Relaxed structures: Fe5Co2Ni

In Fe5Co2Ni, one Fe atom in 20 (site 2 of 5) was replaced by Al, Mn or Ag. All runs used one cell of 32 atoms, in which the atoms and the lattice relaxed.

Al substituting for Fe (site 2 of 5) in Fe5Co2Ni (R3m), 1 in 20, spin-polarized, relaxed in r2SCAN:
{"group": "R3m", "cell": {"a": 8.033, "c": 19.731}, "sites": [["Al", "3a", 0, 0, 0.7504], ["Co", "3a", 0, 0, 0.6238], ["Co", "3a", 0, 0, 0.9989], ["Co", "9b", 0.1675, 0.335, 0.3322], ["Co", "9b", 0.1675, 0.335, 0.9584], ["Fe", "3a", 0, 0, 0.2505], ["Fe", "3a", 0, 0, 0.3745], ["Fe", "3a", 0, 0, 0.5011], ["Fe", "3a", 0, 0, 0.8777], ["Fe", "9b", 0.0005, 0.5002, 0.5007], ["Fe", "9b", 0.0006, 0.5003, 0.7488], ["Fe", "9b", 0.0006, 0.5003, 0.8757], ["Fe", "9b", 0.1673, 0.3347, 0.5841], ["Fe", "9b", 0.1693, 0.3385, 0.7071], ["Ni", "3a", 0, 0, 0.1255], ["Ni", "9b", 0.0019, 0.501, 0.1256]]}

Al substituting for Fe (site 2 of 5) in Fe5Co2Ni (R3m), 1 in 20, spin-polarized, relaxed in PBEsol:
{"group": "R3m", "cell": {"a": 7.928, "c": 19.447}, "sites": [["Al", "3a", 0, 0, 0.75], ["Co", "3a", 0, 0, 0.6234], ["Co", "3a", 0, 0, 0.9998], ["Co", "9b", 0, 0.5, 0.9991], ["Co", "9b", 0.1675, 0.3351, 0.9572], ["Fe", "3a", 0, 0, 0.2514], ["Fe", "3a", 0, 0, 0.3753], ["Fe", "3a", 0, 0, 0.5007], ["Fe", "3a", 0, 0, 0.8773], ["Fe", "9b", 0.0002, 0.5001, 0.7479], ["Fe", "9b", 0.0004, 0.5002, 0.8745], ["Fe", "9b", 0.1668, 0.3335, 0.8342], ["Fe", "9b", 0.1671, 0.3342, 0.5848], ["Fe", "9b", 0.169, 0.338, 0.7079], ["Ni", "3a", 0, 0, 0.1268], ["Ni", "9b", 0.1667, 0.3334, 0.4594]]}

Mn substituting for Fe (site 2 of 5) in Fe5Co2Ni (R3m), 1 in 20, spin-polarized, relaxed in r2SCAN:
{"group": "R3m", "cell": {"a": 8.041, "c": 19.756}, "sites": [["Co", "3a", 0, 0, 0.6241], ["Co", "3a", 0, 0, 0.9987], ["Co", "9b", 0.1672, 0.3344, 0.3319], ["Co", "9b", 0.1676, 0.3352, 0.9585], ["Fe", "3a", 0, 0, 0.2505], ["Fe", "3a", 0, 0, 0.3745], ["Fe", "3a", 0, 0, 0.5011], ["Fe", "3a", 0, 0, 0.8781], ["Fe", "9b", 0.1667, 0.3333, 0.2092], ["Fe", "9b", 0.1668, 0.3336, 0.8343], ["Fe", "9b", 0.1669, 0.3337, 0.0825], ["Fe", "9b", 0.1669, 0.3338, 0.5837], ["Fe", "9b", 0.1696, 0.3392, 0.7068], ["Mn", "3a", 0, 0, 0.7501], ["Ni", "3a", 0, 0, 0.1255], ["Ni", "9b", 0.0013, 0.5007, 0.1255]]}

Mn substituting for Fe (site 2 of 5) in Fe5Co2Ni (R3m), 1 in 20, spin-polarized, relaxed in PBEsol:
{"group": "R3m", "cell": {"a": 7.93, "c": 19.45}, "sites": [["Co", "3a", 0, 0, 0.0007], ["Co", "3a", 0, 0, 0.3762], ["Co", "9b", 0.0003, 0.5002, 0.0008], ["Co", "9b", 0.0015, 0.5007, 0.3757], ["Fe", "3a", 0, 0, 0.1236], ["Fe", "3a", 0, 0, 0.4994], ["Fe", "3a", 0, 0, 0.6247], ["Fe", "3a", 0, 0, 0.7488], ["Fe", "9b", 0, 0.5, 0.7488], ["Fe", "9b", 0.0002, 0.5001, 0.1252], ["Fe", "9b", 0.0005, 0.5003, 0.2517], ["Fe", "9b", 0.0005, 0.5003, 0.4991], ["Fe", "9b", 0.0037, 0.5019, 0.6252], ["Mn", "3a", 0, 0, 0.2511], ["Ni", "3a", 0, 0, 0.8738], ["Ni", "9b", 0.0018, 0.5009, 0.874]]}

Ag substituting for Fe (site 2 of 5) in Fe5Co2Ni (R3m), 1 in 20, spin-polarized, relaxed in r2SCAN:
{"group": "R3m", "cell": {"a": 8.065, "c": 19.822}, "sites": [["Ag", "3a", 0, 0, 0.2496], ["Co", "3a", 0, 0, 0.0014], ["Co", "3a", 0, 0, 0.3792], ["Co", "9b", 0.0012, 0.5006, 0.0012], ["Co", "9b", 0.0022, 0.5011, 0.3752], ["Fe", "3a", 0, 0, 0.1208], ["Fe", "3a", 0, 0, 0.4986], ["Fe", "3a", 0, 0, 0.6261], ["Fe", "3a", 0, 0, 0.7494], ["Fe", "9b", 0.0016, 0.5008, 0.7493], ["Fe", "9b", 0.0088, 0.5044, 0.627], ["Fe", "9b", 0.1669, 0.3337, 0.8327], ["Fe", "9b", 0.167, 0.334, 0.5847], ["Fe", "9b", 0.1678, 0.3356, 0.457], ["Ni", "3a", 0, 0, 0.8742], ["Ni", "9b", 0.1738, 0.3476, 0.2064]]}

Ag substituting for Fe (site 2 of 5) in Fe5Co2Ni (R3m), 1 in 20, spin-polarized, relaxed in PBEsol:
{"group": "R3m", "cell": {"a": 7.965, "c": 19.543}, "sites": [["Ag", "3a", 0, 0, 0.7504], ["Co", "3a", 0, 0, 0.6205], ["Co", "3a", 0, 0, 0.9995], ["Co", "9b", 0.1669, 0.3337, 0.3324], ["Co", "9b", 0.1681, 0.3363, 0.957], ["Fe", "3a", 0, 0, 0.2512], ["Fe", "3a", 0, 0, 0.3749], ["Fe", "3a", 0, 0, 0.5014], ["Fe", "3a", 0, 0, 0.8794], ["Fe", "9b", 0.0008, 0.5004, 0.5004], ["Fe", "9b", 0.0013, 0.5006, 0.7477], ["Fe", "9b", 0.0021, 0.501, 0.8751], ["Fe", "9b", 0.1675, 0.3349, 0.5848], ["Fe", "9b", 0.1715, 0.343, 0.7069], ["Ni", "3a", 0, 0, 0.1273], ["Ni", "9b", 0.0138, 0.5069, 0.1275]]}
